Cubic CaTi2ZrO6 from first principles

This crystal was built from PbTi2SnO6 (Fm-3m; itself made from PbTiO3 by substitution) by replacing Pb by Ba, then replacing Ba by Ca, then replacing Sn by Zr.

How was it computed?
VASP relaxed the cell in PBEsol, with PBE PAW potentials (O, Ca_sv, Ti_sv, Zr_sv), a 520 eV cutoff, Gaussian smearing of 0.1 eV. A copy was also relaxed with the machine-learned potential SevenNet-l3i5.

Computing times, on virtual CPUs of a shared server
Method | k-points | One run
PBEsol (VASP) | 8×8×8 | 2.3 min on 1 CPU
MS2 (VASP) | 8×8×8 | 2.8 min on 4 CPUs
SevenNet-l3i5 | n/a | 1.3 s on 1 CPU
One run is the wall time to compute the 10-atom cell from scratch, at fixed geometry with those k-points, plus any analysis of its bands, orbitals and charges, which differs between methods.

A machine-learned potential finds that this structure, once disturbed, distorts and gains at least 339 meV per atom. The density of states is a broadened average over interpolated bands, and can be 20% or more from the value at the Fermi level itself.

Where are the atoms?
The crystal is cubic (Fm-3m). Its primitive cell in POSCAR format:
CaTi2ZrO6
1.0
0 3.8223 3.8223
3.8223 0 3.8223
3.8223 3.8223 0
O Ti Zr Ca
6 2 1 1
Direct
0 0.5 0
0 0 0.5
0.5 0 0
0.5 0 0.5
0.5 0.5 0
0 0.5 0.5
0.25 0.25 0.25
0.75 0.75 0.75
0.5 0.5 0.5
0 0 0

What does the calculation predict?
Property | Method and value
Formation energy (eV/atom) | PBEsol gives −2.847, SevenNet-l3i5 gives −2.695
Volume per atom (Å³) | PBEsol gives 11.17, SevenNet-l3i5 gives 11.69
Bulk modulus (GPa) | SevenNet-l3i5 gives 180
Density of states at E_F (states/eV per atom) | PBEsol gives 0.53

It has no band gap in PBEsol, and the states at the Fermi level are mainly Zr d and Ti d.

What is known of its stability?
At 0 K, SevenNet-l3i5 finds it unstable, with imaginary vibration at the zone centre (down to 316i cm⁻¹).